Relaxed structures: Hf3Ti3N4

One point defect at a time was put into Hf3Ti3N4: N interstitial; Ti interstitial. The perfect cell has 40 atoms. Its lattice was held, and the atoms relaxed.

Hf3Ti3N4 (R32), relaxed in PBEsol (VASP):
{"group": "R32", "cell": {"a": 5.351, "c": 14.827}, "sites": [["Hf", "9d", 0, 0.674, 0], ["N", "6c", 0, 0, 0.0939], ["N", "6c", 0, 0, 0.4151], ["Ti", "9e", 0, 0.3224, 0.5]]}

A neutral N interstitial in Hf3Ti3N4 (R32), 40-atom cell, relaxed in PBEsol (VASP):
{"group": "R3", "cell": {"a": 10.702, "c": 14.827}, "sites": [["Hf", "9b", 0.0004, 0.6629, 0.0002], ["Hf", "9b", 0.0039, 0.1672, 0.3341], ["Hf", "9b", 0.1643, 0.0017, 0.9966], ["Hf", "9b", 0.1658, 0.4955, 0.334], ["N", "3a", 0, 0, 0.0831], ["N", "3a", 0, 0, 0.2475], ["N", "3a", 0, 0, 0.4229], ["N", "3a", 0, 0, 0.5886], ["N", "3a", 0, 0, 0.9022], ["N", "9b", 0.0007, 0.4999, 0.0944], ["N", "9b", 0.0028, 0.5014, 0.9063], ["N", "9b", 0.1669, 0.8321, 0.7482], ["N", "9b", 0.1683, 0.8317, 0.9182], ["Ti", "9b", 0.0017, 0.8399, 0.5031], ["Ti", "9b", 0.0056, 0.832, 0.8329], ["Ti", "9b", 0.0063, 0.3345, 0.8333], ["Ti", "9b", 0.1659, 0.16, 0.1671]]}

A neutral Ti interstitial in Hf3Ti3N4 (R32), 40-atom cell, relaxed in PBEsol (VASP):
41
Lattice="-5.3508 -3.0893 4.9423 -5.3508 3.0893 -4.9423 0 -6.1786 -4.9423" pbc="T T T"
N -5.509 -3.114 -8.509
Ti -4.003 -3.347 -7.202
N -8.076 -4.644 -6.194
N -2.752 -4.712 -6.099
N -5.38 -0.003 -6.125
Hf -1.842 -3.068 -4.966
Hf -9.861 -4.683 -4.898
Hf -4.529 -4.746 -4.9
Hf -7.139 -3.12 -4.914
Hf -4.442 -1.533 -4.9
Hf -7.175 -0.068 -4.937
Hf -4.518 1.58 -4.911
N -5.294 -3.096 -3.704
N -5.474 -6.213 -3.554
N -8.032 -1.576 -3.541
N -2.679 -1.563 -3.541
Ti -7.714 -5.335 -3.114
Ti -3.539 -6.24 -2.451
Ti -0.914 -4.563 -2.455
Ti -6.196 -1.607 -2.484
Ti -0.89 -1.605 -2.46
Ti -3.572 0.026 -2.482
Ti -6.378 1.492 -2.498
Ti -5.873 -4.522 -2.359
Ti -3.579 -3.079 -2.431
Ti -9.014 -3.034 -2.435
N -2.671 -4.67 -1.363
N -5.311 -0.051 -1.434
N -8.056 -4.627 -1.328
N -5.316 -3.046 -1.138
Hf -7.135 -0.176 -0.318
Hf -4.407 -4.666 0.048
Hf -4.493 -1.53 0.042
Hf -1.805 -0.04 -0.003
Hf -7.138 -3.145 0.05
N -5.383 -6.191 1.237
N -2.712 -1.576 1.205
N -8.063 -1.453 1.248
Ti -3.594 -3.056 2.449
Ti -6.365 -1.564 2.5
N -5.397 -3.1 3.555
